Relaxed structures: WP

Films of WP with (100) faces were cut to different thicknesses. Each has the bulk's composition, and bare surfaces. The in-plane lattice was held at the bulk's, and all atoms relaxed.

The (100) surface of WP (I41md), 4.8 Å film, relaxed in PBEsol (VASP):
12
Lattice="3.2108 0 0 0 11.1019 0 0 0 16.2094" pbc="T T F"
P 1.605 3.661 6.348
P 0 1.123 6.383
W 0 5.487 6.586
W 1.605 8.111 6.859
W 1.605 0.296 8.105
W 0 2.836 8.105
P 1.605 6.166 8.105
P 0 9.491 8.105
W 1.605 8.111 9.35
W 0 5.487 9.623
P 0 1.123 9.826
P 1.605 3.661 9.861

The (100) surface of WP (I41md), 6.4 Å film, relaxed in PBEsol (VASP):
16
Lattice="3.2108 0 0 0 11.1019 0 0 0 17.8142" pbc="T T F"
P 0 1.203 6.361
P 1.605 3.689 6.449
W 1.605 7.96 6.684
W 0 5.531 6.769
P 0 9.284 7.848
W 1.605 0.111 7.897
W 0 2.879 8.193
P 1.605 6.379 8.294
P 0 0.828 9.521
W 1.605 8.43 9.621
W 0 5.662 9.917
P 1.605 3.733 9.966
W 1.605 11.082 11.045
W 0 2.409 11.13
P 0 9.24 11.365
P 1.605 6.754 11.453

The (100) surface of WP (I41md), 8.0 Å film, relaxed in PBEsol (VASP):
20
Lattice="3.2108 0 0 0 11.1019 0 0 0 19.4189" pbc="T T F"
P 0 0.982 6.42
P 1.605 3.722 6.358
W 0 5.552 6.668
W 1.605 8.093 6.67
P 0 9.301 7.959
W 1.605 0.113 8.096
W 0 2.783 8.067
P 1.605 6.436 8.17
P 0 0.964 9.709
P 1.605 3.664 9.709
W 0 5.517 9.709
W 1.605 8.481 9.709
P 1.605 6.436 11.249
W 1.605 0.113 11.323
W 0 2.783 11.352
P 0 9.301 11.46
W 1.605 8.093 12.748
W 0 5.552 12.751
P 0 0.982 12.999
P 1.605 3.722 13.061

The (100) surface of WP (I41md), 9.6 Å film, relaxed in PBEsol (VASP):
24
Lattice="3.2108 0 0 0 11.1019 0 0 0 21.0236" pbc="T T F"
P 1.605 3.699 6.319
P 0 1.045 6.399
W 0 5.526 6.689
W 1.605 8.038 6.683
P 0 9.311 7.906
W 1.605 0.125 8.051
W 0 2.842 8.074
P 1.605 6.371 8.201
P 0 0.99 9.674
P 1.605 3.685 9.745
W 1.605 8.382 9.653
W 0 5.541 9.809
W 1.605 11.092 11.214
P 1.605 6.541 11.35
P 0 9.236 11.278
W 0 2.831 11.37
P 0 0.82 12.823
W 1.605 8.393 12.949
W 0 5.676 12.973
P 1.605 3.76 13.117
W 0 2.487 14.341
W 1.605 11.076 14.335
P 1.605 6.596 14.624
P 0 9.25 14.704
